Cd2HgZn3S6 (P3m1)

Cd2HgZn3S6 was derived from Cd2HgZn3Se6 (P3m1; itself made from CdSe by substitution) by replacing Se by S.

How was it computed?
PBEsol: plane-wave DFT (VASP), gave the structure
HSE06@PBE: hybrid DFT (GPAW), at the PBEsol geometry
MACE-MPA-0+D3(BJ): machine-learned potential, relaxed for itself

Computing times, on virtual CPUs of a shared server
Method | k-points | One run
PBEsol (VASP) | 7×7×1 | not given
HSE06@PBE (GPAW) | 4×4×1 | 87 s on 4 CPUs
MACE-MPA-0+D3(BJ) | n/a | 1.9 s on 1 CPU
One run is the wall time to compute the 12-atom cell from scratch, at fixed geometry with those k-points, plus any analysis of its bands, orbitals and charges, which differs between methods.

Spin-orbit coupling is left out of the properties listed below, though the crystal holds Hg. The formation energy's elemental references include the S8 molecule.

Where are the atoms?
The crystal is trigonal (P3m1). Its primitive cell in fractional coordinates:
a, b, c = 3.943, 3.943, 19.653 Å; α, β, γ = 90°, 90°, 120°
Zn 0.6667 0.3333 0.1787
Zn 0.3333 0.6667 0.333
Zn 0.6667 0.3333 0.4866
S 0.6667 0.3333 0.297
S 0.3333 0.6667 0.1427
S 0.6667 0.3333 0.6044
S 0.3333 0.6667 0.4513
S 0.6667 0.3333 0.9636
S 0.3333 0.6667 0.7854
Cd 0.6667 0.3333 0.8361
Cd 0.3333 0.6667 0.0148
Hg 0.3333 0.6667 0.6581

What does the calculation predict?
Property | PBEsol | HSE06@PBE | MACE-MPA-0+D3(BJ)
Band gap (eV) | 0.68 | 1.71 | n/a
Formation energy (eV/atom) | −0.607 | n/a | −0.662
Volume per atom (Å³) | 22.05 | n/a | 22.38
Bulk modulus (GPa) | n/a | n/a | 64

In PBEsol the gap is direct; the valence edge is mainly S p; the conduction edge is mainly S s and Zn s.

What is known of its stability?
At 0 K, MACE-MPA-0+D3(BJ) finds no imaginary vibration in a supercell of 48 atoms.